Relaxed structures: ScSi

Films of ScSi were cut with (001) or (100) faces. Each has the bulk's composition, and bare surfaces. The in-plane lattice was held at the bulk's, and all atoms relaxed.

The (001) surface of ScSi (Cmcm), 12.7 Å film, relaxed in PBEsol (GPAW):
14
Lattice="5.2943 0.0002 0 -1.474 3.6651 0 0 0 23.9021" pbc="T T F"
Si 3.969 1.596 6.356
Sc 1.252 0.503 6.498
Sc 2.544 3.152 8.249
Si -0.039 2.113 8.268
Sc 1.247 0.501 10.115
Si 3.782 1.521 10.12
Si -0.03 2.117 11.951
Sc 2.524 3.144 11.951
Sc 1.247 0.501 13.787
Si 3.782 1.521 13.782
Si -0.039 2.113 15.634
Sc 2.544 3.152 15.653
Sc 1.252 0.503 17.405
Si 3.969 1.596 17.546

The (100) surface of ScSi (Cmcm), 7.9 Å film, relaxed in PBEsol (GPAW):
16
Lattice="9.824 0 0 0 3.6378 0 0 0 18.9227" pbc="T T F"
Sc 6.302 0.909 6.544
Si 9.079 0.909 6.451
Si 0.745 2.728 6.451
Sc 3.522 2.728 6.544
Sc 1.361 0.909 8.48
Si 4.114 0.909 8.455
Si 5.71 2.728 8.455
Sc 8.463 2.728 8.48
Sc 6.273 0.909 10.443
Sc 3.551 2.728 10.443
Si 9.026 0.909 10.468
Si 0.798 2.728 10.468
Sc 1.39 0.909 12.379
Sc 8.434 2.728 12.379
Si 4.167 0.909 12.472
Si 5.657 2.728 12.472
